Relaxed structures from a DFT study of As on O's site in In2O3 (Ia-3)

They can include metastable forms and reference structures, such as a clean host or a free molecule. Learned potentials proposed many of the starting structures, and made any amorphous part.

A periodic cell (AsIn64O95, charge +3), relaxed in r2SCAN:
160
Lattice="-10.1568 -10.1568 0 -10.1568 0 -10.1568 0 -10.1568 -10.1568" pbc="T T T"
In -10.165 -10.133 -20.247
O -11.595 -11.503 -19.37
O -14.277 -13.776 -18.946
O -16.583 -16.182 -18.849
In -12.371 -10.197 -17.775
In -13.062 -15.207 -17.747
In -15.251 -12.665 -17.402
In -10.141 -7.558 -17.414
O -8.634 -9.019 -16.805
O -11.157 -11.666 -16.667
O -16.067 -18.896 -16.631
O -14.28 -16.613 -16.552
O -16.586 -14.223 -16.626
O -13.89 -11.085 -16.623
O -18.903 -16.52 -16.164
O -13.8 -13.852 -16.185
In -9.195 -10.994 -16.098
O -11.54 -8.844 -15.943
In -17.573 -17.969 -15.454
In -12.73 -17.406 -15.204
In -15.217 -15.164 -15.206
In -10.178 -15.198 -15.227
In -17.793 -12.987 -15.198
In -12.699 -12.312 -15.234
In -5.147 -10.172 -15.211
As -10.562 -9.503 -14.533
O -16.636 -16.531 -14.273
O -13.92 -18.949 -14.243
O -11.545 -13.775 -14.22
O -13.831 -8.783 -14.245
O -8.577 -11.656 -14.118
O -11.15 -16.61 -13.87
O -16.223 -13.78 -13.872
O -14.236 -11.563 -13.874
O -6.666 -9.121 -13.9
O -11.112 -6.436 -13.901
O -13.9 -16.167 -13.786
O -8.804 -14.346 -13.787
O -18.994 -14.218 -13.785
O -11.5 -10.915 -13.847
In -15.259 -17.731 -13.019
In -10.087 -12.759 -12.977
In -17.47 -15.207 -12.689
In -12.363 -15.211 -12.663
In -2.916 -10.118 -12.664
In -12.366 -5.033 -12.686
In -7.884 -10.269 -12.628
In -13.127 -10.118 -12.639
In -10.292 -7.625 -12.353
In -10.187 -17.748 -12.316
In -15.248 -12.693 -12.339
In -5.066 -12.699 -12.307
O -13.906 -14.251 -11.559
O -16.588 -11.118 -11.564
O -8.861 -6.093 -11.627
O -11.524 -19.321 -11.508
O -8.839 -16.191 -11.544
O -11.138 -13.795 -11.467
O -9.191 -11.591 -11.451
O -6.381 -11.138 -11.528
O -11.557 -9.224 -11.5
O -14.282 -8.687 -11.476
O -4.156 -8.71 -11.477
O -6.092 -6.482 -11.508
O -11.125 -3.643 -11.485
O -19.352 -11.557 -11.405
O -8.774 -8.823 -11.331
O -11.601 -16.559 -11.083
O -16.685 -13.891 -11.112
O -6.521 -13.881 -11.095
O -13.819 -11.5 -11.116
O -3.659 -11.475 -11.111
O -11.631 -6.425 -11.143
In -15.207 -10.148 -10.187
In -7.651 -7.285 -10.195
In -10.17 -5.122 -10.199
In -5.101 -5.072 -10.154
In -12.725 -2.88 -10.17
In -7.637 -17.386 -10.135
In -10.177 -15.217 -10.119
In -5.093 -15.206 -10.122
In -12.715 -13.032 -10.122
In -17.78 -12.359 -10.14
In -7.612 -12.356 -10.086
In -10.182 -10.157 -10.13
In -5.074 -10.145 -10.109
In -12.703 -7.949 -10.115
In -2.566 -7.942 -10.123
O -16.578 -8.744 -9.273
O -8.761 -13.865 -9.153
O -11.61 -11.488 -9.154
O -6.558 -8.811 -9.206
O -13.795 -6.379 -9.181
O -3.686 -6.413 -9.173
O -8.748 -3.758 -9.197
O -9.188 -16.621 -8.785
O -14.291 -13.809 -8.806
O -16.192 -11.58 -8.835
O -6.063 -11.55 -8.773
O -11.123 -8.72 -8.787
O -9.2 -6.512 -8.835
O -11.541 -4.182 -8.791
O -11.514 -14.255 -8.695
O -8.837 -11.092 -8.712
O -13.893 -9.185 -8.722
O -3.749 -9.172 -8.695
O -1.001 -8.745 -8.677
O -6.447 -6.043 -8.746
O -8.856 -0.965 -8.502
In -10.25 -2.67 -8.085
In -15.169 -7.556 -7.992
In -5.123 -7.601 -7.956
In -10.192 -12.662 -7.926
In -17.265 -10.049 -7.785
In -7.959 -15.169 -7.604
In -12.386 -10.143 -7.583
In -7.309 -10.123 -7.583
In -7.963 -5.072 -7.631
In -2.9 -5.075 -7.615
In -10.181 -7.588 -7.255
In -5.099 -2.551 -7.281
O -13.993 -11.132 -6.489
O -8.85 -9.145 -6.46
O -1.356 -6.078 -6.486
O -11.505 -5.999 -6.478
O -6.4 -4.124 -6.502
O -9.202 -13.763 -6.395
O -11.176 -11.544 -6.382
O -6.078 -8.702 -6.408
O -4.114 -6.505 -6.415
O -9.172 -3.468 -6.366
O -8.744 -6.345 -6.056
O -6.766 -1.283 -6.055
O -6.515 -11.46 -6.014
O -11.631 -8.783 -6.017
O -3.667 -3.731 -6.035
In -10.182 -15.158 -5.067
In -12.74 -12.326 -5.053
In -5.103 -10.121 -5.053
In -7.648 -7.927 -5.055
In -5.05 -5.106 -5.066
In -10.195 -10.116 -5.036
In -2.589 -7.201 -5.035
In -7.489 -3.067 -4.976
O -8.768 -11.455 -4.055
O -6.512 -6.407 -4.1
O -1.454 -3.691 -4.089
O -9.211 -8.691 -3.693
O -5.97 -3.718 -3.673
O -4.183 -1.393 -3.721
O -11.547 -11.089 -3.617
O -6.441 -9.166 -3.625
O -3.743 -6.031 -3.612
In -5.108 -7.598 -2.858
In -10.178 -12.648 -2.842
In -7.978 -10.122 -2.495
In -7.266 -5.111 -2.481
O -3.75 -4.102 -1.399
O -6.05 -6.487 -1.304
O -8.759 -8.803 -0.897

A periodic cell (AsIn64O95, charge +2, atomic moments summing to 0.7 μB), relaxed in r2SCAN:
160
Lattice="-10.1568 -10.1568 0 -10.1568 0 -10.1568 0 -10.1568 -10.1568" pbc="T T T"
O -11.565 -11.498 -19.378
O -14.266 -13.811 -18.974
O -16.572 -16.207 -18.904
In -12.389 -10.182 -17.854
In -13.037 -15.229 -17.766
In -10.171 -7.614 -17.517
In -15.238 -12.692 -17.433
O -16.575 -14.262 -16.666
O -13.904 -11.119 -16.674
O -8.775 -9.161 -16.693
O -16.13 -18.917 -16.626
O -14.279 -16.651 -16.581
O -11.172 -11.616 -16.624
O -18.899 -16.534 -16.274
O -11.638 -8.827 -16.336
O -13.809 -13.886 -16.21
In -17.6 -18.004 -15.456
In -10.201 -10.236 -15.404
In -12.71 -17.428 -15.237
In -15.212 -15.203 -15.234
In -10.163 -15.205 -15.232
In -17.762 -13.033 -15.233
In -12.725 -12.349 -15.234
In -5.103 -10.178 -15.228
O -13.884 -18.968 -14.274
O -16.634 -16.548 -14.289
O -11.587 -13.868 -14.265
O -13.801 -8.811 -14.28
O -8.745 -11.355 -14.25
As -9.815 -7.948 -14.079
O -11.077 -6.643 -14.113
O -11.127 -16.645 -13.911
O -16.215 -13.806 -13.89
O -14.264 -11.568 -13.892
O -6.614 -9.125 -13.857
O -13.892 -16.2 -13.813
O -19.001 -14.309 -13.844
O -8.812 -14.191 -13.807
O -11.494 -11.094 -13.844
In -15.249 -17.752 -13.042
In -10.179 -12.664 -13.038
In -17.446 -15.224 -12.699
In -12.352 -15.224 -12.705
In -2.891 -10.153 -12.708
In -13.029 -10.145 -12.699
In -12.372 -5.06 -12.674
In -7.888 -10.231 -12.601
In -10.154 -17.765 -12.379
In -15.235 -12.686 -12.357
In -5.058 -12.71 -12.346
In -10.104 -7.608 -11.692
O -11.508 -19.331 -11.622
O -8.812 -16.194 -11.611
O -13.895 -14.255 -11.594
O -6.371 -11.152 -11.561
O -16.573 -11.118 -11.591
O -11.129 -13.787 -11.505
O -19.34 -11.591 -11.511
O -9.17 -11.596 -11.48
O -11.509 -9.246 -11.457
O -14.254 -8.724 -11.506
O -4.136 -8.732 -11.521
O -6.053 -6.488 -11.508
O -11.129 -3.66 -11.502
O -8.764 -5.955 -11.417
O -11.577 -16.564 -11.149
O -16.665 -13.886 -11.136
O -6.495 -13.896 -11.123
O -13.802 -11.485 -11.137
O -3.641 -11.496 -11.129
O -11.64 -6.361 -11.075
O -8.602 -8.913 -11.001
In -7.612 -17.433 -10.192
In -15.23 -15.212 -10.17
In -10.157 -15.229 -10.186
In -5.08 -15.233 -10.157
In -12.703 -13.035 -10.17
In -17.766 -12.34 -10.17
In -15.235 -10.159 -10.173
In -2.544 -7.941 -10.197
In -12.703 -2.874 -10.151
In -7.589 -12.375 -10.124
In -10.158 -10.245 -10.075
In -5.058 -10.158 -10.147
In -12.75 -7.99 -10.107
In -7.526 -7.233 -10.075
In -10.14 -4.977 -10.083
O -8.745 -13.892 -9.208
O -16.648 -8.804 -9.206
O -6.473 -8.811 -9.165
O -13.801 -6.409 -9.189
O -3.659 -6.411 -9.211
O -11.61 -11.51 -9.149
O -8.696 -3.707 -9.142
O -9.173 -16.651 -8.854
O -0.971 -8.733 -8.878
O -11.495 -14.268 -8.75
O -14.27 -13.792 -8.828
O -16.198 -11.58 -8.826
O -6.04 -11.57 -8.81
O -3.734 -9.167 -8.765
O -11.108 -8.721 -8.813
O -9.193 -6.502 -8.804
O -8.822 -0.947 -8.754
O -8.802 -11.16 -8.698
O -13.903 -9.205 -8.717
O -6.392 -6.008 -8.698
O -11.498 -4.076 -8.709
In -10.177 -12.703 -7.963
In -15.215 -7.599 -7.993
In -5.066 -7.616 -7.966
In -10.135 -2.519 -7.971
In -7.938 -15.199 -7.676
In -17.418 -10.165 -7.667
In -2.896 -5.057 -7.658
In -12.366 -10.157 -7.586
In -7.27 -10.146 -7.602
In -7.949 -5.061 -7.578
In -10.159 -7.608 -7.252
In -5.08 -2.534 -7.279
O -1.352 -6.047 -6.559
O -9.159 -13.771 -6.454
O -13.91 -11.132 -6.49
O -8.817 -9.176 -6.499
O -4.144 -6.458 -6.452
O -11.502 -6.041 -6.499
O -6.415 -4.079 -6.481
O -11.135 -11.596 -6.405
O -6.036 -8.716 -6.413
O -9.184 -3.61 -6.396
O -3.642 -3.735 -6.055
O -6.527 -1.319 -6.051
O -6.504 -11.491 -6.045
O -11.594 -8.819 -6.034
O -8.732 -6.395 -6.029
In -10.186 -15.136 -5.212
In -2.636 -7.315 -5.223
In -12.709 -12.357 -5.074
In -10.154 -10.164 -5.077
In -5.085 -10.155 -5.079
In -7.609 -7.945 -5.076
In -5.068 -5.047 -5.068
In -7.618 -2.843 -5.064
O -8.735 -11.511 -4.11
O -6.473 -6.398 -4.111
O -1.437 -3.798 -4.105
O -9.185 -8.733 -3.753
O -11.51 -11.156 -3.657
O -6.41 -9.171 -3.652
O -3.655 -6.06 -3.683
O -6.044 -3.631 -3.734
O -4.13 -1.417 -3.736
In -10.148 -12.709 -2.887
In -5.065 -7.607 -2.888
In -7.955 -10.153 -2.555
In -7.274 -5.06 -2.547
O -6.033 -6.493 -1.354
O -3.738 -4.112 -1.42
O -8.732 -8.812 -0.996
In -10.159 -10.149 -0.045

A periodic cell (AsIn64O95, charge +5), relaxed in r2SCAN:
160
Lattice="-10.1568 -10.1568 0 -10.1568 0 -10.1568 0 -10.1568 -10.1568" pbc="T T T"
In -10.167 -10.143 -20.278
O -11.598 -11.536 -19.405
O -14.292 -13.784 -18.978
O -16.586 -16.184 -18.887
In -13.092 -15.229 -17.766
In -12.389 -10.26 -17.813
In -15.285 -12.683 -17.441
In -10.075 -7.613 -17.435
O -11.171 -11.699 -16.676
O -8.66 -9.096 -16.722
O -16.068 -18.926 -16.636
O -14.289 -16.636 -16.562
O -16.598 -14.239 -16.643
O -13.91 -11.102 -16.64
In -9.172 -11.129 -16.399
O -18.869 -16.557 -16.197
O -13.828 -13.871 -16.217
O -11.3 -9.085 -15.779
In -17.561 -17.995 -15.44
In -12.772 -12.338 -15.251
In -12.716 -17.401 -15.222
In -15.231 -15.18 -15.222
In -10.185 -15.145 -15.242
In -17.804 -13.005 -15.222
In -5.119 -10.178 -15.208
O -13.892 -18.959 -14.257
O -16.629 -16.549 -14.274
O -9.21 -10.779 -14.317
O -13.822 -8.818 -14.275
O -11.57 -13.769 -14.243
As -10.625 -9.597 -14.224
O -11.117 -16.574 -13.892
O -16.233 -13.793 -13.889
O -14.302 -11.573 -13.886
O -6.618 -9.122 -13.891
O -11.062 -6.543 -13.895
O -13.89 -16.176 -13.809
O -18.992 -14.248 -13.804
O -8.778 -14.053 -13.813
O -11.622 -10.994 -13.778
In -15.226 -17.732 -13.024
In -10.219 -12.695 -12.97
In -17.453 -15.21 -12.702
In -12.368 -15.234 -12.67
In -2.901 -10.135 -12.685
In -12.367 -5.053 -12.713
In -7.858 -10.155 -12.594
In -13.242 -10.137 -12.613
In -10.185 -17.754 -12.344
In -15.271 -12.717 -12.341
In -5.06 -12.706 -12.342
In -10.265 -7.542 -12.239
O -8.844 -16.16 -11.616
O -13.907 -14.265 -11.583
O -9.168 -11.55 -11.583
O -6.391 -11.145 -11.575
O -11.565 -9.216 -11.57
O -8.836 -6.055 -11.598
O -11.516 -19.335 -11.522
O -11.149 -13.805 -11.469
O -16.598 -11.125 -11.55
O -14.321 -8.683 -11.475
O -4.142 -8.729 -11.493
O -6.086 -6.497 -11.52
O -11.131 -3.656 -11.509
O -19.349 -11.573 -11.411
O -8.792 -8.785 -11.295
O -11.593 -16.579 -11.099
O -16.681 -13.908 -11.102
O -6.52 -13.871 -11.142
O -13.851 -11.523 -11.099
O -3.666 -11.489 -11.141
O -11.657 -6.402 -11.123
In -7.631 -17.378 -10.187
In -5.1 -15.214 -10.157
In -15.228 -10.162 -10.172
In -10.21 -10.16 -10.152
In -7.623 -7.27 -10.175
In -10.172 -5.11 -10.201
In -5.08 -5.108 -10.177
In -12.752 -2.906 -10.214
In -10.171 -15.235 -10.139
In -12.712 -13.06 -10.134
In -17.779 -12.373 -10.147
In -7.617 -12.364 -10.129
In -5.072 -10.161 -10.134
In -12.729 -7.957 -10.127
In -2.554 -7.97 -10.137
O -16.592 -8.74 -9.282
O -8.762 -13.869 -9.188
O -11.612 -11.505 -9.182
O -6.547 -8.824 -9.228
O -3.673 -6.452 -9.185
O -13.815 -6.391 -9.2
O -8.758 -3.756 -9.195
O -9.178 -16.649 -8.821
O -14.25 -13.868 -8.843
O -16.209 -11.596 -8.783
O -6.079 -11.557 -8.811
O -8.849 -11.101 -8.779
O -11.141 -8.72 -8.822
O -9.199 -6.511 -8.838
O -11.581 -4.222 -8.828
O -11.497 -14.292 -8.696
O -13.907 -9.2 -8.727
O -3.74 -9.207 -8.716
O -6.424 -6.06 -8.748
O -0.994 -8.798 -8.643
O -8.856 -0.964 -8.506
In -10.318 -2.728 -8.146
In -15.18 -7.554 -8.006
In -5.106 -7.634 -7.968
In -10.191 -12.68 -7.946
In -17.241 -10.026 -7.785
In -7.946 -5.089 -7.665
In -7.957 -15.178 -7.635
In -12.39 -10.149 -7.598
In -7.329 -10.127 -7.619
In -2.853 -5.152 -7.63
In -10.198 -7.577 -7.272
In -5.008 -2.61 -7.346
O -6.346 -4.135 -6.575
O -14.019 -11.166 -6.506
O -8.862 -9.129 -6.493
O -1.329 -6.212 -6.476
O -11.504 -5.977 -6.492
O -9.218 -13.801 -6.417
O -11.184 -11.55 -6.411
O -6.095 -8.707 -6.426
O -4.069 -6.567 -6.421
O -9.157 -3.408 -6.396
O -6.545 -11.471 -6.057
O -3.618 -3.782 -6.07
O -11.632 -8.783 -6.041
O -8.749 -6.289 -6.05
O -6.935 -1.251 -5.917
In -10.158 -15.216 -5.075
In -12.72 -12.362 -5.069
In -10.194 -10.125 -5.057
In -5.145 -10.137 -5.08
In -7.662 -7.921 -5.078
In -5.004 -5.147 -5.098
In -7.42 -3.116 -5.081
In -2.54 -7.292 -5.042
O -8.768 -11.467 -4.071
O -6.527 -6.38 -4.135
O -1.439 -3.75 -4.117
O -4.171 -1.417 -3.753
O -9.213 -8.7 -3.717
O -5.949 -3.724 -3.731
O -11.542 -11.125 -3.639
O -6.445 -9.155 -3.64
O -3.709 -6.082 -3.647
In -10.169 -12.672 -2.861
In -5.12 -7.593 -2.886
In -7.979 -10.131 -2.511
In -7.276 -5.068 -2.522
O -6.065 -6.471 -1.35
O -3.762 -4.123 -1.445
O -8.763 -8.799 -0.92

A periodic cell (AsIn64O95, charge +4, atomic moments summing to 0.7 μB), relaxed in r2SCAN:
160
Lattice="-10.1568 -10.1568 0 -10.1568 0 -10.1568 0 -10.1568 -10.1568" pbc="T T T"
In -10.167 -10.135 -20.262
O -11.597 -11.512 -19.379
O -14.283 -13.781 -18.957
O -16.586 -16.185 -18.862
In -13.073 -15.219 -17.755
In -12.392 -10.212 -17.808
In -15.266 -12.674 -17.421
In -10.132 -7.575 -17.425
O -11.144 -11.631 -16.66
O -8.689 -9.091 -16.693
O -16.093 -18.896 -16.637
O -14.283 -16.625 -16.556
O -16.59 -14.232 -16.632
O -13.892 -11.098 -16.639
O -18.899 -16.553 -16.18
O -13.808 -13.861 -16.201
In -9.152 -11.108 -16.206
O -11.549 -8.894 -15.949
In -17.575 -17.978 -15.431
In -12.721 -12.328 -15.254
In -12.723 -17.407 -15.214
In -15.221 -15.171 -15.213
In -10.178 -15.192 -15.235
In -17.797 -12.995 -15.209
In -5.132 -10.17 -15.219
As -10.635 -9.501 -14.541
O -13.913 -18.95 -14.253
O -16.636 -16.534 -14.268
O -13.831 -8.787 -14.26
O -11.546 -13.764 -14.233
O -8.671 -11.582 -14.19
O -11.144 -16.601 -13.881
O -16.22 -13.776 -13.881
O -14.235 -11.562 -13.883
O -11.517 -10.907 -13.898
O -6.653 -9.13 -13.902
O -11.075 -6.53 -13.9
O -13.897 -16.167 -13.796
O -8.795 -14.314 -13.794
O -18.991 -14.236 -13.792
In -15.248 -17.729 -13.021
In -10.097 -12.763 -12.984
In -17.452 -15.198 -12.691
In -12.363 -15.214 -12.669
In -2.911 -10.125 -12.675
In -12.366 -5.04 -12.689
In -7.885 -10.265 -12.648
In -13.153 -10.12 -12.644
In -10.187 -17.752 -12.329
In -15.246 -12.693 -12.344
In -5.062 -12.699 -12.313
In -10.263 -7.558 -12.27
O -8.84 -16.191 -11.557
O -13.902 -14.248 -11.566
O -16.585 -11.117 -11.568
O -11.535 -9.205 -11.574
O -8.843 -6.056 -11.6
O -11.523 -19.326 -11.516
O -11.136 -13.797 -11.473
O -9.188 -11.581 -11.489
O -6.39 -11.142 -11.549
O -14.282 -8.688 -11.48
O -4.153 -8.715 -11.487
O -6.083 -6.479 -11.511
O -11.127 -3.644 -11.491
O -19.349 -11.565 -11.402
O -8.771 -8.806 -11.36
O -11.599 -16.563 -11.092
O -16.678 -13.888 -11.111
O -6.522 -13.882 -11.107
O -13.815 -11.497 -11.121
O -3.661 -11.476 -11.119
O -11.639 -6.4 -11.121
In -7.636 -17.388 -10.151
In -15.21 -10.152 -10.185
In -10.186 -10.16 -10.153
In -7.633 -7.273 -10.19
In -10.165 -5.097 -10.183
In -5.09 -5.071 -10.156
In -12.738 -2.887 -10.183
In -10.177 -15.224 -10.126
In -5.096 -15.21 -10.133
In -12.712 -13.036 -10.127
In -17.773 -12.357 -10.143
In -7.614 -12.36 -10.1
In -5.083 -10.146 -10.127
In -12.712 -7.952 -10.124
In -2.566 -7.944 -10.135
O -16.588 -8.745 -9.272
O -8.762 -13.87 -9.164
O -11.605 -11.487 -9.171
O -6.561 -8.811 -9.217
O -13.802 -6.385 -9.189
O -3.681 -6.417 -9.176
O -8.746 -3.744 -9.187
O -9.187 -16.636 -8.791
O -14.284 -13.81 -8.81
O -16.198 -11.575 -8.83
O -6.068 -11.55 -8.79
O -11.124 -8.72 -8.822
O -9.196 -6.507 -8.838
O -11.555 -4.183 -8.795
O -11.51 -14.263 -8.698
O -8.841 -11.093 -8.738
O -13.896 -9.187 -8.728
O -3.755 -9.175 -8.712
O -1 -8.758 -8.674
O -6.438 -6.038 -8.746
O -8.858 -0.956 -8.481
In -10.275 -2.677 -8.105
In -15.175 -7.555 -7.998
In -5.122 -7.605 -7.964
In -10.188 -12.668 -7.934
In -17.263 -10.037 -7.781
In -7.958 -15.175 -7.615
In -12.384 -10.149 -7.594
In -7.315 -10.124 -7.598
In -7.954 -5.069 -7.634
In -2.894 -5.081 -7.62
In -10.183 -7.587 -7.27
In -5.094 -2.555 -7.288
O -13.992 -11.136 -6.497
O -8.853 -9.141 -6.474
O -1.355 -6.112 -6.476
O -11.503 -5.995 -6.488
O -6.402 -4.118 -6.501
O -9.207 -13.785 -6.402
O -11.176 -11.552 -6.393
O -6.08 -8.706 -6.42
O -4.117 -6.507 -6.422
O -9.172 -3.426 -6.37
O -8.744 -6.331 -6.061
O -6.767 -1.292 -6.053
O -6.522 -11.466 -6.031
O -11.628 -8.784 -6.037
O -3.662 -3.74 -6.042
In -10.17 -15.188 -5.068
In -12.733 -12.341 -5.059
In -5.114 -10.128 -5.069
In -7.65 -7.927 -5.066
In -5.05 -5.107 -5.074
In -10.193 -10.122 -5.047
In -2.606 -7.205 -5.048
In -7.477 -3.059 -4.967
O -8.768 -11.465 -4.06
O -6.51 -6.405 -4.109
O -1.447 -3.732 -4.097
O -9.21 -8.697 -3.704
O -5.968 -3.717 -3.677
O -4.178 -1.399 -3.732
O -11.544 -11.11 -3.627
O -6.439 -9.168 -3.636
O -3.731 -6.037 -3.621
In -5.113 -7.602 -2.868
In -10.172 -12.66 -2.848
In -7.978 -10.126 -2.504
In -7.265 -5.113 -2.487
O -3.753 -4.108 -1.412
O -6.05 -6.492 -1.315
O -8.76 -8.806 -0.906

A periodic cell (AsIn32O47, charge +5), relaxed in r2SCAN:
80
Lattice="0 0 -10.1568 0 10.1568 0 10.1568 0 0" pbc="T T T"
In 10.143 0.008 -10.092
O 3.698 1.37 -9.338
O 6.528 3.746 -9.217
O 1.4 6.496 -9.18
O 8.718 8.81 -9.205
O 0.986 3.701 -8.894
O 4.113 8.69 -8.873
O 3.739 4.128 -8.765
O 8.79 5.945 -8.782
O 6.051 6.504 -8.828
O 6.409 0.967 -8.737
O 9.165 1.431 -8.718
O 1.2 9.409 -8.264
In 10.001 7.507 -8.08
In 5.095 2.58 -8.049
In 3.098 0.048 -7.833
In 2.277 5.193 -7.695
In 7.247 5.089 -7.638
In 7.892 10.098 -7.629
In 10.111 2.719 -7.371
In 5.107 7.606 -7.311
O 4.03 1.454 -6.538
O 5.968 3.702 -6.472
O 3.784 6.109 -6.494
O 9.121 8.692 -6.458
O 6.295 9.205 -6.502
O 8.783 4.105 -6.417
O 1.003 6.771 -6.387
O 1.451 3.883 -6.165
O 6.56 6.45 -6.056
O 3.314 8.942 -6.051
In 0.972 9.17 -6.022
O 0.987 1.225 -5.891
O 8.591 1.296 -5.915
In 2.707 2.449 -5.237
In 7.415 2.91 -5.157
In 0.043 5.204 -5.176
In 4.936 0.001 -5.071
In 5.179 5.148 -5.061
In 7.578 7.986 -5.027
In 2.692 7.15 -4.941
As 9.771 1.105 -4.609
O 6.351 1.354 -4.155
O 3.758 3.816 -4.128
O 8.759 6.293 -4.104
O 9.617 2.813 -4.033
O 1.465 8.766 -4.011
O 5.922 8.777 -3.771
O 3.462 1.087 -3.731
O 6.546 4.099 -3.653
O 1.35 6.009 -3.659
O 4.204 6.46 -3.686
O 8.705 9.044 -3.568
In 5.061 2.543 -2.871
In 10.128 7.643 -2.847
In 7.24 10.146 -2.553
In 2.901 5.07 -2.526
In 7.893 5.198 -2.491
In 2.25 10.064 -2.478
In 5.099 7.631 -2.183
In 10.113 2.567 -1.973
O 1.326 4.115 -1.454
O 8.814 0.964 -1.365
O 6.069 1.429 -1.385
O 4.113 3.657 -1.366
O 6.382 6.08 -1.412
O 3.776 9.173 -1.423
O 9.182 6.546 -1.321
O 0.995 8.74 -1.206
O 1.43 1.329 -1.084
O 8.673 3.79 -1.073
O 3.652 6.388 -0.982
O 6.52 8.824 -0.988
In 5.144 -0.001 -0.062
In 2.561 2.918 -0.055
In 0.01 5.119 -0.062
In 7.588 2.199 -0.013
In 5.089 5.08 -0.018
In 7.58 7.286 -0.014
In 2.596 7.898 -0.039

A periodic cell (AsIn32O47, charge +5), relaxed in HSE06:
80
Lattice="0 0 -10.1568 0 10.1568 0 10.1568 0 0" pbc="T T T"
In 10.133 0.001 -10.085
In 7.604 2.181 -10.092
In 2.579 7.917 -10.123
In 5.114 10.142 -10.143
O 3.705 1.387 -9.301
O 6.519 3.718 -9.183
O 1.423 6.424 -9.186
O 8.732 8.744 -9.238
O 6.099 6.446 -8.853
O 1.022 3.655 -8.848
O 3.776 4.104 -8.753
O 8.803 5.915 -8.762
O 4.107 8.726 -8.764
O 6.431 0.927 -8.717
O 9.17 1.353 -8.589
O 1.284 9.228 -8.513
In 10.034 7.444 -8.094
In 5.15 2.576 -7.999
In 3.058 0.135 -7.774
In 2.271 5.111 -7.692
In 7.902 10.021 -7.671
In 7.31 4.998 -7.615
In 5.175 7.538 -7.372
In 0.091 2.609 -7.282
O 1.502 1.162 -6.578
O 3.836 6.068 -6.571
O 4.241 1.396 -6.482
O 9.123 8.675 -6.501
O 6.315 9.148 -6.483
O 6.118 3.618 -6.402
O 8.864 3.998 -6.438
O 0.98 6.75 -6.361
In 0.936 9.318 -6.195
O 1.49 3.9 -6.056
O 6.579 6.396 -6.08
O 3.137 8.972 -5.887
O 9.036 1.122 -5.485
In 2.76 2.361 -5.293
In 5.21 5.071 -5.078
In 0.016 5.178 -5.07
In 2.73 7.077 -5.102
In 7.561 7.971 -5.074
In 7.646 2.889 -5.009
In 5.008 10.155 -5.042
O 6.434 1.356 -4.094
O 3.72 3.797 -4.149
O 8.782 6.55 -4.072
O 0.925 9.666 -4.11
As 9.657 0.592 -3.953
O 3.534 1.073 -3.714
O 9.297 3.725 -3.703
O 4.2 6.454 -3.74
O 5.987 8.757 -3.739
O 6.499 4.104 -3.644
O 1.405 6.284 -3.64
O 8.685 9.33 -3.546
In 5.082 2.6 -2.879
In 10.131 7.617 -2.763
In 2.899 5.111 -2.53
In 7.981 5.097 -2.522
In 2.32 0.044 -2.38
In 7.075 0.033 -2.421
In 5.096 7.577 -2.177
In 10.057 2.621 -2.059
O 1.341 4.135 -1.462
O 4.097 3.694 -1.38
O 6.431 6.035 -1.446
O 3.767 9.161 -1.376
O 8.748 0.946 -1.273
O 5.979 1.462 -1.312
O 9.197 6.484 -1.307
O 1.021 8.772 -1.337
O 1.365 1.385 -1.065
O 3.671 6.423 -0.966
O 8.696 3.743 -0.92
O 6.466 8.784 -0.947
In 2.573 2.933 -0.05
In 0.016 5.04 -0.013
In 5.11 5.054 -0.029
In 7.592 7.22 -0.034

A periodic cell (AsIn32O47, charge +4, net moment 1 μB), relaxed in HSE06:
80
Lattice="0 0 -10.1568 0 10.1568 0 10.1568 0 0" pbc="T T T"
In 10.143 0.001 -10.111
In 7.603 2.204 -10.108
In 0.008 5.06 -10.15
In 5.092 5.091 -10.147
In 2.583 7.926 -10.097
O 3.687 1.392 -9.294
O 6.516 3.753 -9.176
O 1.42 6.424 -9.158
O 8.729 8.79 -9.213
O 1.002 3.657 -8.825
O 8.792 5.978 -8.762
O 6.058 6.508 -8.807
O 4.119 8.755 -8.803
O 6.433 0.967 -8.723
O 9.185 1.389 -8.673
O 3.748 4.122 -8.733
O 1.293 9.23 -8.481
In 10.054 7.501 -8.077
In 5.133 2.6 -8.007
In 3.035 0.129 -7.763
In 2.251 5.13 -7.641
In 7.276 5.075 -7.609
In 7.924 10.09 -7.643
In 0.04 2.608 -7.276
In 5.086 7.604 -7.297
O 1.456 1.103 -6.498
O 4.218 1.432 -6.492
O 8.837 4.079 -6.453
O 3.778 6.079 -6.484
O 9.161 8.71 -6.483
O 6.356 9.182 -6.486
O 6.064 3.685 -6.41
O 0.99 6.751 -6.345
O 1.454 3.841 -6.063
O 6.538 6.436 -6.051
O 3.38 8.906 -6.025
In 0.995 9.246 -6.006
O 8.711 1.284 -5.763
In 2.749 2.354 -5.277
In 5.021 0.003 -5.061
In 0.008 5.149 -5.069
In 5.158 5.111 -5.058
In 7.585 7.983 -5.084
In 7.552 2.975 -5.026
In 2.688 7.136 -4.959
As 9.611 0.664 -4.375
O 6.391 1.389 -4.089
O 3.715 3.78 -4.123
O 8.789 6.549 -4.064
O 1.466 8.761 -3.987
O 3.507 1.041 -3.732
O 9.254 3.677 -3.716
O 4.196 6.467 -3.677
O 6.036 8.773 -3.731
O 8.747 9.431 -3.721
O 6.461 4.151 -3.616
O 1.389 6.015 -3.634
In 5.057 2.587 -2.86
In 0.092 7.559 -2.802
In 7.144 0.062 -2.47
In 2.907 5.068 -2.49
In 7.977 5.128 -2.512
In 2.288 10.066 -2.452
In 5.117 7.605 -2.158
In 10.047 2.612 -2.079
O 1.326 4.104 -1.413
O 6.437 6.061 -1.403
O 3.788 9.162 -1.384
O 8.774 0.968 -1.343
O 6.011 1.468 -1.319
O 4.101 3.68 -1.341
O 9.215 6.505 -1.32
O 1.373 1.35 -1.157
O 1.008 8.73 -1.235
O 6.511 8.825 -0.964
O 8.694 3.76 -0.927
O 3.662 6.423 -0.945
In 5.122 0.004 -0.001
In 2.542 2.913 -0.036
In 7.597 7.26 -0.01
